Relaxed structures: InAl2N3

A uniaxial stress strained InAl2N3 along [1-100]. Positive strain is tensile. Indices refer to the conventional cell of the ordered crystal (P-3m1). The atoms and the rest of the lattice relaxed, so that the only stress is the imposed one.

InAl2N3 (P-3m1), relaxed in r2SCAN (VASP):
{"group": "P-3m1", "cell": {"a": 3.001, "c": 7.454}, "sites": [["Al", "2d", "1/3", "2/3", 0.8446], ["In", "1b", 0, 0, 0.5], ["N", "1a", 0, 0, 0], ["N", "2d", "1/3", "2/3", 0.3037]]}

InAl2N3 (P-3m1), relaxed in rMS-RPBEl (VASP):
{"group": "P-3m1", "cell": {"a": 3.021, "c": 7.505}, "sites": [["Al", "2d", "1/3", "2/3", 0.8444], ["In", "1b", 0, 0, 0.5], ["N", "1a", 0, 0, 0], ["N", "2d", "1/3", "2/3", 0.3031]]}

InAl2N3 (P-3m1), +1% uniaxial strain along [1-100], relaxed in r2SCAN (VASP):
{"group": "C2/m", "cell": {"a": 5.25, "b": 2.991, "c": 7.447, "beta": 90.33}, "sites": [["Al", "4i", 0.1649, 0.5, 0.1555], ["In", "2c", 0, 0, 0.5], ["N", "2a", 0, 0, 0], ["N", "4i", 0.1687, 0.5, 0.6962]]}

InAl2N3 (P-3m1), +1% uniaxial strain along [1-100], relaxed in PBEsol (VASP):
{"group": "C2/m", "cell": {"a": 5.254, "b": 2.994, "c": 7.447, "beta": 90.3}, "sites": [["Al", "4i", 0.165, 0.5, 0.1558], ["In", "2c", 0, 0, 0.5], ["N", "2a", 0, 0, 0], ["N", "4i", 0.1686, 0.5, 0.696]]}

InAl2N3 (P-3m1), +1% uniaxial strain along [1-100], relaxed in rMS-RPBEl (VASP):
{"group": "C2/m", "cell": {"a": 5.284, "b": 3.011, "c": 7.498, "beta": 90.33}, "sites": [["Al", "4i", 0.1647, 0.5, 0.1557], ["In", "2c", 0, 0, 0.5], ["N", "2a", 0, 0, 0], ["N", "4i", 0.1687, 0.5, 0.6967]]}

InAl2N3 (P-3m1), +2% uniaxial strain along [1-100], relaxed in r2SCAN (VASP):
{"group": "C2/m", "cell": {"a": 5.302, "b": 2.981, "c": 7.442, "beta": 90.71}, "sites": [["Al", "4i", 0.163, 0.5, 0.1556], ["In", "2c", 0, 0, 0.5], ["N", "2a", 0, 0, 0], ["N", "4i", 0.171, 0.5, 0.696]]}

InAl2N3 (P-3m1), +2% uniaxial strain along [1-100], relaxed in PBEsol (VASP):
{"group": "C2/m", "cell": {"a": 5.306, "b": 2.984, "c": 7.44, "beta": 90.64}, "sites": [["Al", "4i", 0.1631, 0.5, 0.1558], ["In", "2c", 0, 0, 0.5], ["N", "2a", 0, 0, 0], ["N", "4i", 0.1707, 0.5, 0.6958]]}

InAl2N3 (P-3m1), +2% uniaxial strain along [1-100], relaxed in rMS-RPBEl (VASP):
{"group": "C2/m", "cell": {"a": 5.337, "b": 3.0, "c": 7.492, "beta": 90.71}, "sites": [["Al", "4i", 0.1627, 0.5, 0.1558], ["In", "2c", 0, 0, 0.5], ["N", "2a", 0, 0, 0], ["N", "4i", 0.1711, 0.5, 0.6965]]}

InAl2N3 (P-3m1), +3% uniaxial strain along [1-100], relaxed in r2SCAN (VASP):
{"group": "C2/m", "cell": {"a": 5.354, "b": 2.971, "c": 7.437, "beta": 91.12}, "sites": [["Al", "4i", 0.1611, 0.5, 0.1556], ["In", "2c", 0, 0, 0.5], ["N", "2a", 0, 0, 0], ["N", "4i", 0.1735, 0.5, 0.6958]]}

InAl2N3 (P-3m1), +3% uniaxial strain along [1-100], relaxed in PBEsol (VASP):
{"group": "C2/m", "cell": {"a": 5.358, "b": 2.975, "c": 7.434, "beta": 91.02}, "sites": [["Al", "4i", 0.1613, 0.5, 0.1559], ["In", "2c", 0, 0, 0.5], ["N", "2a", 0, 0, 0], ["N", "4i", 0.1731, 0.5, 0.6956]]}

InAl2N3 (P-3m1), +3% uniaxial strain along [1-100], relaxed in rMS-RPBEl (VASP):
{"group": "C2/m", "cell": {"a": 5.389, "b": 2.99, "c": 7.487, "beta": 91.12}, "sites": [["Al", "4i", 0.1607, 0.5, 0.1559], ["In", "2c", 0, 0, 0.5], ["N", "2a", 0, 0, 0], ["N", "4i", 0.1736, 0.5, 0.6963]]}

InAl2N3 (P-3m1), +3% uniaxial strain along [1-100], other dimensions held, relaxed in r2SCAN (VASP):
{"group": "C2/m", "cell": {"a": 5.354, "b": 3.001, "c": 7.454, "beta": 90.0}, "sites": [["Al", "4i", 0.1627, 0.5, 0.1557], ["In", "2c", 0, 0, 0.5], ["N", "2a", 0, 0, 0], ["N", "4i", 0.1726, 0.5, 0.6957]]}

InAl2N3 (P-3m1), +3% uniaxial strain along [1-100], other dimensions held, relaxed in PBEsol (VASP):
{"group": "C2/m", "cell": {"a": 5.358, "b": 3.003, "c": 7.454, "beta": 90.0}, "sites": [["Al", "4i", 0.1628, 0.5, 0.156], ["In", "2c", 0, 0, 0.5], ["N", "2a", 0, 0, 0], ["N", "4i", 0.1724, 0.5, 0.6956]]}

InAl2N3 (P-3m1), +3% uniaxial strain along [1-100], other dimensions held, relaxed in rMS-RPBEl (VASP):
{"group": "C2/m", "cell": {"a": 5.389, "b": 3.021, "c": 7.505, "beta": 90.0}, "sites": [["Al", "4i", 0.1624, 0.5, 0.1559], ["In", "2c", 0, 0, 0.5], ["N", "2a", 0, 0, 0], ["N", "4i", 0.1727, 0.5, 0.6963]]}
